Crystal record: Ge3STe2 (P-3m1)

This crystal was derived from Pb3STe2 (P-3m1; itself made from PbTe by substitution) by replacing Pb by Ge.

How was it computed?
We optimised the atoms and lattice with plane-wave PBE in VASP, keeping the symmetry. We then ran the hybrid HSE06@PBE (GPAW) on the result. For comparison we relaxed it with the machine-learned potential PET-OMAD-S.

Computing times, on virtual CPUs of a shared server
Method | k-points | One run
PBE (VASP) | 10×10×4 | not given
HSE06@PBE (GPAW) | 6×6×2 | 1.8 min on 2 CPUs
PET-OMAD-S | n/a | under 1 s on 1 CPU
One run is the wall time to compute the 6-atom cell from scratch, at fixed geometry with those k-points, plus any analysis of its bands, orbitals and charges, which differs between methods.

A machine-learned potential finds that this structure, once disturbed, distorts and gains at least 30 meV per atom. Spin-orbit coupling is left out of the properties listed below, though the crystal holds Te. The formation energy's elemental references include the S8 molecule.

Where are the atoms?
The crystal is trigonal, P-3m1 (No. 164), with a = 4.122 Å, c = 10.045 Å. Its sites are S 1a (0, 0, 0); Te 2d (1/3, 2/3, 0.3216); Ge 1b (0, 0, 1/2), 2d (2/3, 1/3, 0.1431).

What is known of its stability?
At 0 K, PET-OMAD-S finds it unstable, with imaginary vibration at the zone centre (down to 92i cm⁻¹).

What does the calculation predict?
Property | Method and value
Band gap (eV) | PBE gives 0.32, HSE06@PBE gives 0.62
Formation energy (eV/atom) | PBE gives −0.088, PET-OMAD-S gives −0.128
Volume per atom (Å³) | PBE gives 24.63, PET-OMAD-S gives 23.36
Bulk modulus (GPa) | PET-OMAD-S gives 57
Harmonic-mean electron mass (m_e) | PBE gives 0.095
Harmonic-mean hole mass (m_e) | PBE gives 0.03

In PBE the valence edge is mainly Ge s and Te p.